Relaxed structures: SbTaO4

In SbTaO4, every Sb atom was replaced by P, As or Bi. Each began in the structure of SbTaO4, and the atoms and the lattice relaxed within its symmetry.

PTaO4 (Cmmm), unstable to distortion according to a learned potential, relaxed in PBEsol:
{"group": "Cmmm", "cell": {"a": 6.467, "b": 6.544, "c": 2.692}, "sites": [["O", "4g", 0.1795, 0.5, 0], ["O", "4j", 0, 0.2458, 0.5], ["P", "2c", 0, 0.5, 0.5], ["Ta", "2a", 0, 0, 0]]}

AsTaO4 (Cmmm), unstable to distortion according to a learned potential, relaxed in PBEsol:
{"group": "Cmmm", "cell": {"a": 6.727, "b": 6.898, "c": 3.104}, "sites": [["As", "2c", 0, 0.5, 0.5], ["O", "4g", 0.2086, 0.5, 0], ["O", "4j", 0, 0.1868, 0.5], ["Ta", "2a", 0, 0, 0]]}

AsTaO4 (Cmmm), held on the lattice of SbTaO4, relaxed in PBEsol:
{"group": "Cmmm", "cell": {"a": 7.058, "b": 7.2, "c": 3.176}, "sites": [["As", "2c", 0, 0.5, 0.5], ["O", "4g", 0.2125, 0.5, 0], ["O", "4j", 0, 0.1776, 0.5], ["Ta", "2a", 0, 0, 0]]}
